Relaxed structures: Ru

Films of Ru with (10-10) faces were cut to different thicknesses. Each has the bulk's composition, and bare surfaces. The in-plane lattice was held at the bulk's, and all atoms relaxed.

The (10-10) surface of Ru (P63/mmc), 7.0 Å film, relaxed in PBEsol (GPAW):
6
Lattice="2.6882 0 0 0 4.2487 0 0 0 18.4355" pbc="T T F"
Ru 1.344 3.187 6.627
Ru 0 1.062 7.268
Ru 0 3.187 8.851
Ru 1.344 1.062 9.585
Ru 1.344 3.187 11.168
Ru 0 1.062 11.808

The (10-10) surface of Ru (P63/mmc), 11.6 Å film, relaxed in PBEsol (GPAW):
10
Lattice="2.6882 0 0 0 4.2487 0 0 0 23.0946" pbc="T T F"
Ru 1.344 3.187 6.603
Ru 0 1.062 7.283
Ru 0 3.187 8.817
Ru 1.344 1.062 9.594
Ru 1.344 3.187 11.164
Ru 0 1.062 11.93
Ru 0 3.187 13.5
Ru 1.344 1.062 14.278
Ru 1.344 3.187 15.811
Ru 0 1.062 16.492
